Relaxed structures: Ba2TiSnO6

In Ba2TiSnO6, a fraction x of the Ba atoms was replaced by Sr. Every composition used one cell of 10 atoms with 2 of these sites, and the atoms and the lattice relaxed.

BaSrTiSnO6 (F-43m), relaxed in LDA (VASP):
{"group": "F-43m", "cell": {"a": 7.973}, "sites": [["Ba", "4b", 0, 0, 0.5], ["O", "24g", 0.0063, 0.25, 0.75], ["Sn", "4c", 0.25, 0.25, 0.25], ["Sr", "4a", 0, 0, 0], ["Ti", "4d", 0.25, 0.25, 0.75]]}

Sr2TiSnO6 (Fm-3m), unstable to distortion according to a learned potential, relaxed in LDA (VASP):
{"group": "Fm-3m", "cell": {"a": 7.89}, "sites": [["O", "24e", 0, 0, 0.2561], ["Sn", "4a", 0, 0, 0], ["Sr", "8c", 0.25, 0.25, 0.25], ["Ti", "4b", 0, 0, 0.5]]}
